Relaxed structures: Ru3CoNi4

Shear strain was applied to Ru3CoNi4 between [001] and [010]. The strain is the decrease of the right angle between them, in hundredths of a radian. Indices refer to the conventional cell of the ordered crystal (P2/m). On the tetragonal axes of the simpler crystal in which Co and Ru aren't told apart, [001] is of the type <301> and [010] is of the type <100>. Only the atoms relaxed in the strained cells.

Ru3CoNi4 (P2/m), +1.12% shear strain between [001] and [010], spin-polarized, relaxed in PBEsol (VASP):
{"group": "P-1", "cell": {"a": 2.527, "b": 4.425, "c": 8.409, "alpha": 80.5, "beta": 89.36, "gamma": 89.89}, "sites": [["Co", "1c", 0, 0.5, 0], ["Ni", "1d", 0.5, 0, 0], ["Ni", "1h", 0.5, 0.5, 0.5], ["Ni", "2i", 0.4981, 0.747, 0.7544], ["Ru", "1b", 0, 0, 0.5], ["Ru", "2i", 0.0012, 0.7496, 0.2473]]}

Ru3CoNi4 (P2/m), +2.25% shear strain between [001] and [010], spin-polarized, relaxed in PBEsol (VASP):
{"group": "P-1", "cell": {"a": 2.527, "b": 4.425, "c": 8.409, "alpha": 80.5, "beta": 88.71, "gamma": 89.79}, "sites": [["Co", "1c", 0, 0.5, 0], ["Ni", "1d", 0.5, 0, 0], ["Ni", "1h", 0.5, 0.5, 0.5], ["Ni", "2i", 0.496, 0.7471, 0.7544], ["Ru", "1b", 0, 0, 0.5], ["Ru", "2i", 0.0026, 0.7494, 0.2473]]}

Ru3CoNi4 (P2/m), +3.38% shear strain between [001] and [010], spin-polarized, relaxed in PBEsol (VASP):
{"group": "P-1", "cell": {"a": 2.527, "b": 4.425, "c": 8.41, "alpha": 80.5, "beta": 88.06, "gamma": 89.68}, "sites": [["Co", "1c", 0, 0.5, 0], ["Ni", "1d", 0.5, 0, 0], ["Ni", "1h", 0.5, 0.5, 0.5], ["Ni", "2i", 0.4939, 0.7473, 0.7544], ["Ru", "1b", 0, 0, 0.5], ["Ru", "2i", 0.004, 0.7492, 0.2473]]}
